Relaxed structures: TiSiC2

The amount of Bi in TiSiC2 was varied, by putting it in place of one Si atom (site 1 of 3) in cells of 36 and 24 atoms. In each cell the atoms and the lattice relaxed.

TiSiC2 (P3m1), relaxed in PBEsol (GPAW):
{"group": "P3m1", "cell": {"a": 3.179, "c": 15.906}, "sites": [["C", "1a", 0, 0, 0.2134], ["C", "1a", 0, 0, 0.5271], ["C", "1b", "1/3", "2/3", 0.3703], ["C", "1b", "1/3", "2/3", 0.88], ["C", "1c", "2/3", "1/3", 0.0562], ["C", "1c", "2/3", "1/3", 0.7037], ["Si", "1a", 0, 0, 0.3331], ["Si", "1b", "1/3", "2/3", 0.491], ["Si", "1c", "2/3", "1/3", 0.175], ["Ti", "1a", 0, 0, 0.6573], ["Ti", "1b", "1/3", "2/3", 0.0072], ["Ti", "1c", "2/3", "1/3", 0.832]]}

Bi substituting for Si (site 1 of 3) in TiSiC2 (P3m1), 11.1% Bi, spin-polarized, relaxed in PBEsol (GPAW):
{"group": "P31m", "cell": {"a": 5.567, "c": 16.038}, "sites": [["Bi", "1a", 0, 0, 0.666], ["C", "1a", 0, 0, 0.4763], ["C", "1a", 0, 0, 0.8023], ["C", "2b", "1/3", "2/3", 0.4679], ["C", "2b", "1/3", "2/3", 0.7878], ["C", "3c", 0, 0.33, 0.295], ["C", "3c", 0, 0.3372, 0.9479], ["C", "3c", 0, 0.624, 0.6237], ["C", "3c", 0, 0.6662, 0.1206], ["Si", "2b", "1/3", "2/3", 0.6682], ["Si", "3c", 0, 0.3396, 0.8321], ["Si", "3c", 0, 0.6589, 0.5021], ["Ti", "1a", 0, 0, 0.3406], ["Ti", "2b", "1/3", "2/3", 0.3366], ["Ti", "3c", 0, 0.3329, 0.1672], ["Ti", "3c", 0, 0.6682, 0.9963]]}

Bi substituting for Si (site 1 of 3) in TiSiC2 (P3m1), 16.7% Bi, spin-polarized, relaxed in PBEsol (GPAW):
24
Lattice="3.2308 0 0 -1.6154 2.798 0 0 0 32.7766" pbc="T T T"
C 0 1.865 0.399
Si 0 1.865 2.297
C 1.615 0.933 2.784
Bi 1.615 0.933 5.555
C 0 0 6.723
Si 0 0 8.611
C 1.615 0.933 9.125
Ti 1.615 0.933 11.225
C 0 1.865 11.914
Ti 0 1.865 13.965
C 0 0 14.681
Ti 0 0 16.7
C 0 1.865 17.435
Si 0 1.865 19.328
C 1.615 0.933 19.934
Si 1.615 0.933 21.838
C 0 0 22.418
Si 0 0 24.34
C 1.615 0.933 24.9
Ti 1.615 0.933 26.969
C 0 1.865 27.669
Ti 0 1.865 29.708
C 0 0 30.43
Ti 0 0 32.44
